Computed properties of Cr2TiW2N5 (P-6m2)

This crystal was modelled from Cr2TiW2N5 (P3m1; itself made from WN by substitution) by rearranging the Ti and Cr atoms into a pattern of space group P-6m2.

How was it computed?
VASP relaxed the cell in PBEsol, with PBE PAW potentials (N, Ti_sv, Cr_pv, W_sv), a 520 eV cutoff, Gaussian smearing of 0.1 eV. That geometry also served for r2SCAN (VASP). A copy was also relaxed with the machine-learned potential PET-OMat-S.

Computing times, on virtual CPUs of a shared Intel Xeon server
Method | k-points | One run
PBEsol (VASP) | 13×13×1 | 4.5 min on 16 CPUs
r2SCAN (VASP) | 13×13×1 | 29 min on 16 CPUs
PET-OMat-S | n/a | under 1 s on 1 CPU
One run is the wall time to compute the 20-atom cell from scratch, at fixed geometry with those k-points, plus any analysis of its bands, orbitals and charges, which differs between methods.

The density of states is a broadened average over interpolated bands, and can be 20% or more from the value at the Fermi level itself. The spins were started parallel, and another order may lie lower.

Where are the atoms?
The crystal is hexagonal, P-6m2 (No. 187), with a = 2.801 Å, c = 27.000 Å. Its sites are N 2i (2/3, 1/3, 0.0482), 2i (2/3, 1/3, 0.4507), 2i (2/3, 1/3, 0.1500), 2i (2/3, 1/3, 0.3486), 2i (2/3, 1/3, 0.2549); Ti 2g (0, 0, 0.2037); Cr 2g (0, 0, 0.2999), 1a (0, 0, 0), 1b (0, 0, 1/2); W 2g (0, 0, 0.0994), 2g (0, 0, 0.3999).

What is known of its stability?
At 0 K, PET-OMat-S finds a vibration that is very soft or unstable. In PBEsol another ordering, of space group P3m1, lies 18 meV/atom lower.

What does the calculation predict?
Property | PBEsol | PET-OMat-S | r2SCAN
Formation energy (eV/atom) | −0.788 | −0.662 | n/a
Spin moment per atom (μB) | 0.09 | n/a | 0.25
Volume per atom (Å³) | 9.17 | 9.54 | n/a
Density of states within 0.4 eV of E_F (states/eV per atom) | 0.62 | n/a | 0.48

It has no band gap in PBEsol, and the states at the Fermi level are mainly Cr d. PBEsol+DMFT in the program w2dynamics has no result, as it moved more charge than its fixed density allows.